Relaxed structures: TiIrSi

In TiIrSi, a fraction x of the Si atoms was replaced by Ge. Every composition used one cell of 12 atoms with 4 of these sites, and the atoms and the lattice relaxed.

TiIrSi (Pnma), relaxed in HSE12:
{"group": "Pnma", "cell": {"a": 6.225, "b": 3.826, "c": 7.162}, "sites": [["Ir", "4c", 0.1551, 0.25, 0.4375], ["Si", "4c", 0.2284, 0.75, 0.623], ["Ti", "4c", 0.0235, 0.25, 0.8191]]}

TiIrSi (Pnma), relaxed in HSE06:
{"group": "Pnma", "cell": {"a": 6.234, "b": 3.835, "c": 7.174}, "sites": [["Ir", "4c", 0.1554, 0.25, 0.4378], ["Si", "4c", 0.2282, 0.75, 0.6232], ["Ti", "4c", 0.0233, 0.25, 0.8193]]}

Ti4Ir4Si3Ge (Pm), relaxed in PBEsol:
{"group": "Pm", "cell": {"a": 6.215, "b": 3.862, "c": 7.228, "beta": 90.22}, "sites": [["Ge", "1b", 0.7634, 0.5, 0.6247], ["Ir", "1a", 0.3425, 0, 0.0602], ["Ir", "1a", 0.8503, 0, 0.4308], ["Ir", "1b", 0.1623, 0.5, 0.5601], ["Ir", "1b", 0.654, 0.5, 0.948], ["Si", "1a", 0.2318, 0, 0.3747], ["Si", "1a", 0.7291, 0, 0.1236], ["Si", "1b", 0.2694, 0.5, 0.877], ["Ti", "1a", 0.4724, 0, 0.683], ["Ti", "1a", 0.9775, 0, 0.8192], ["Ti", "1b", 0.024, 0.5, 0.1809], ["Ti", "1b", 0.5234, 0.5, 0.318]]}

Ti4Ir4Si3Ge (Pm), relaxed in HSE06 (doubtful: the cells may differ in a second way, such as a distortion that only some of them made, so their differences needn't come from the stated change):
{"group": "Pm", "cell": {"a": 6.243, "b": 3.866, "c": 7.223, "beta": 90.06}, "sites": [["Ge", "1b", 0.7568, 0.5, 0.6201], ["Ir", "1a", 0.3372, 0, 0.0569], ["Ir", "1a", 0.8589, 0, 0.4225], ["Ir", "1b", 0.153, 0.5, 0.5684], ["Ir", "1b", 0.6605, 0.5, 0.9505], ["Si", "1a", 0.2395, 0, 0.3802], ["Si", "1a", 0.7178, 0, 0.125], ["Si", "1b", 0.2785, 0.5, 0.8766], ["Ti", "1a", 0.4761, 0, 0.6769], ["Ti", "1a", 0.979, 0, 0.8066], ["Ti", "1b", 0.0234, 0.5, 0.1927], ["Ti", "1b", 0.5194, 0.5, 0.3236]]}

Ti2Ir2SiGe (Pmn21), relaxed in PBEsol:
{"group": "Pmn2_1", "cell": {"a": 3.887, "b": 6.227, "c": 7.262}, "sites": [["Ge", "2a", 0, 0.0122, 0.1232], ["Ir", "2a", 0, 0.4132, 0.0597], ["Ir", "2a", 0, 0.8961, 0.44], ["Si", "2a", 0, 0.5166, 0.3763], ["Ti", "2a", 0, 0.2785, 0.6842], ["Ti", "2a", 0, 0.7726, 0.8165]]}

Ti2Ir2SiGe (Pmn21), relaxed in HSE12:
{"group": "Pmn2_1", "cell": {"a": 3.869, "b": 6.262, "c": 7.238}, "sites": [["Ge", "2a", 0, 0.0126, 0.1211], ["Ir", "2a", 0, 0.4116, 0.0618], ["Ir", "2a", 0, 0.8941, 0.4374], ["Si", "2a", 0, 0.5182, 0.3779], ["Ti", "2a", 0, 0.2782, 0.6858], ["Ti", "2a", 0, 0.7724, 0.816]]}

Ti2Ir2SiGe (Pmn21), relaxed in HSE06:
{"group": "Pmn2_1", "cell": {"a": 3.879, "b": 6.268, "c": 7.251}, "sites": [["Ge", "2a", 0, 0.013, 0.1215], ["Ir", "2a", 0, 0.4121, 0.0615], ["Ir", "2a", 0, 0.8945, 0.4378], ["Si", "2a", 0, 0.5182, 0.3777], ["Ti", "2a", 0, 0.2783, 0.6854], ["Ti", "2a", 0, 0.7721, 0.8161]]}

Ti4Ir4SiGe3 (Pm), relaxed in PBEsol:
{"group": "Pm", "cell": {"a": 6.227, "b": 3.908, "c": 7.311, "beta": 90.12}, "sites": [["Ge", "1a", 0.242, 0, 0.3764], ["Ge", "1a", 0.7392, 0, 0.1217], ["Ge", "1b", 0.7587, 0.5, 0.6236], ["Ir", "1a", 0.3376, 0, 0.0502], ["Ir", "1a", 0.8479, 0, 0.44], ["Ir", "1b", 0.1561, 0.5, 0.5695], ["Ir", "1b", 0.6482, 0.5, 0.9407], ["Si", "1b", 0.2674, 0.5, 0.8773], ["Ti", "1a", 0.4713, 0, 0.6856], ["Ti", "1a", 0.9768, 0, 0.8147], ["Ti", "1b", 0.0277, 0.5, 0.1864], ["Ti", "1b", 0.5271, 0.5, 0.314]]}

Ti4Ir4SiGe3 (Pm), relaxed in HSE06 (doubtful: the cells may differ in a second way, such as a distortion that only some of them made, so their differences needn't come from the stated change):
{"group": "Pm", "cell": {"a": 6.265, "b": 3.91, "c": 7.307, "beta": 90.18}, "sites": [["Ge", "1a", 0.7521, 0, 0.3808], ["Ge", "1b", 0.2477, 0.5, 0.6199], ["Ge", "1b", 0.73, 0.5, 0.8789], ["Ir", "1a", 0.1478, 0, 0.4213], ["Ir", "1a", 0.6523, 0, 0.0575], ["Ir", "1b", 0.3298, 0.5, 0.953], ["Ir", "1b", 0.8563, 0.5, 0.5671], ["Si", "1a", 0.2788, 0, 0.1239], ["Ti", "1a", 0.027, 0, 0.8009], ["Ti", "1a", 0.5237, 0, 0.6796], ["Ti", "1b", 0.4749, 0.5, 0.3206], ["Ti", "1b", 0.9795, 0.5, 0.1965]]}

TiIrGe (Pnma), relaxed in HSE12:
{"group": "Pnma", "cell": {"a": 6.288, "b": 3.912, "c": 7.32}, "sites": [["Ge", "4c", 0.2434, 0.75, 0.6172], ["Ir", "4c", 0.1485, 0.25, 0.4354], ["Ti", "4c", 0.027, 0.25, 0.8073]]}
